Relaxed structures: Ba3Fe2InO9

One point defect at a time was put into Ba3Fe2InO9: Fe vacancy; Ba vacancy (site 1 of 2). The perfect cell has 30 atoms. Its lattice was held, and the atoms relaxed.

A neutral Fe vacancy in Ba3Fe2InO9 (P-3m1), 30-atom cell, spin-polarized, relaxed in r2SCAN:
29
Lattice="5.6635 0 0 -2.8318 4.9048 0 0 0 13.9236" pbc="T T T"
Fe 2.832 1.635 1.07
O 1.533 0.885 2.089
O 4.13 0.885 2.089
O 2.832 3.135 2.089
Ba 0 3.27 2.302
In 0 0 3.272
O 0 1.576 4.615
O -1.467 4.117 4.615
O 1.467 4.117 4.615
Ba 2.832 1.635 4.786
Ba 0 0 6.923
O 2.832 0.191 7.183
O 1.581 2.357 7.183
O 4.083 2.357 7.183
Fe 2.832 1.635 8.187
Ba 0 3.27 9.187
O 1.5 0.866 9.308
O 4.164 0.866 9.308
O 2.832 3.173 9.308
In 0 0 10.455
Ba 2.832 1.635 11.623
O 0 1.756 11.74
O -1.311 4.027 11.74
O 1.311 4.027 11.74
Fe 0 3.27 12.754
Ba 0 0 13.862
O -1.406 2.458 13.887
O 1.406 2.458 13.887
O 0 4.894 13.887

A neutral Fe vacancy in Ba3Fe2InO9 (P-3m1), 30-atom cell, spin-polarized, relaxed in PBEsol (doubtful):
29
Lattice="5.6195 0 0 -2.8097 4.8666 0 0 0 13.8321" pbc="T T T"
Fe 2.81 1.622 1.093
O 1.516 0.875 2.072
O 4.103 0.875 2.072
O 2.81 3.116 2.072
Ba 0 3.244 2.322
In 0 0 3.35
O 0 1.658 4.576
O -1.374 4.037 4.576
O 1.374 4.037 4.576
Ba 2.81 1.622 4.774
Ba 0 0 6.836
O 2.81 0.171 7.111
O 1.553 2.348 7.111
O 4.067 2.348 7.111
Fe 2.81 1.622 8.097
Ba 0 3.244 9.103
O 1.49 0.86 9.234
O 4.129 0.86 9.234
O 2.81 3.146 9.234
In 0 0 10.389
Ba 2.81 1.622 11.555
O 0 1.744 11.671
O -1.299 3.994 11.671
O 1.299 3.994 11.671
Fe 0 3.244 12.692
Ba 0 0 13.79
O -1.394 2.439 13.792
O 1.394 2.439 13.792
O 0 4.855 13.792

A neutral Fe vacancy in Ba3Fe2InO9 (P-3m1), 30-atom cell, spin-polarized, relaxed in r2SCAN+rVV10:
29
Lattice="5.6431 0 0 -2.8216 4.8871 0 0 0 13.8704" pbc="T T T"
Fe 2.822 1.629 1.069
O 1.525 0.88 2.083
O 4.118 0.88 2.083
O 2.822 3.127 2.083
Ba 0 3.258 2.299
In 0 0 3.279
O 0 1.583 4.61
O -1.451 4.096 4.61
O 1.451 4.096 4.61
Ba 2.822 1.629 4.769
Ba 0 0 6.9
O 2.822 0.183 7.141
O 1.569 2.352 7.141
O 4.074 2.352 7.141
Fe 2.822 1.629 8.144
Ba 0 3.258 9.146
O 1.494 0.863 9.264
O 4.149 0.863 9.264
O 2.822 3.162 9.264
In 0 0 10.411
Ba 2.822 1.629 11.574
O 0 1.75 11.694
O -1.306 4.012 11.694
O 1.306 4.012 11.694
Fe 0 3.258 12.706
Ba 0 0 13.814
O -1.404 2.448 13.837
O 1.404 2.448 13.837
O 0 4.879 13.837

A neutral Ba vacancy (site 1 of 2) in Ba3Fe2InO9 (P-3m1), 30-atom cell, spin-polarized, relaxed in r2SCAN:
{"group": "P-3m1", "cell": {"a": 5.664, "c": 13.924}, "sites": [["Ba", "1b", 0, 0, 0.5], ["Ba", "2d", "1/3", "2/3", 0.1569], ["Ba", "2d", "1/3", "2/3", 0.6622], ["Fe", "2d", "1/3", "2/3", 0.4146], ["Fe", "2d", "1/3", "2/3", 0.9165], ["In", "2c", 0, 0, 0.242], ["O", "3e", 0, 0.5, 0], ["O", "3f", 0, 0.5, 0.5], ["O", "6i", 0.1759, 0.3519, 0.3389], ["O", "6i", 0.1819, 0.3639, 0.8417]]}

A neutral Ba vacancy (site 1 of 2) in Ba3Fe2InO9 (P-3m1), 30-atom cell, spin-polarized, relaxed in PBEsol:
{"group": "P-3m1", "cell": {"a": 5.619, "c": 13.832}, "sites": [["Ba", "1b", 0, 0, 0.5], ["Ba", "2d", "1/3", "2/3", 0.154], ["Ba", "2d", "1/3", "2/3", 0.6637], ["Fe", "2d", "1/3", "2/3", 0.4147], ["Fe", "2d", "1/3", "2/3", 0.9186], ["In", "2c", 0, 0, 0.24], ["O", "3e", 0, 0.5, 0], ["O", "3f", 0, 0.5, 0.5], ["O", "6i", 0.1764, 0.3529, 0.3408], ["O", "6i", 0.1828, 0.3656, 0.8408]]}

A neutral Ba vacancy (site 1 of 2) in Ba3Fe2InO9 (P-3m1), 30-atom cell, spin-polarized, relaxed in r2SCAN+rVV10:
{"group": "P-3m1", "cell": {"a": 5.643, "c": 13.87}, "sites": [["Ba", "1b", 0, 0, 0.5], ["Ba", "2d", "1/3", "2/3", 0.1573], ["Ba", "2d", "1/3", "2/3", 0.6629], ["Fe", "2d", "1/3", "2/3", 0.4149], ["Fe", "2d", "1/3", "2/3", 0.9173], ["In", "2c", 0, 0, 0.2418], ["O", "3e", 0, 0.5, 0], ["O", "3f", 0, 0.5, 0.5], ["O", "6i", 0.1759, 0.3517, 0.339], ["O", "6i", 0.1819, 0.3638, 0.8418]]}
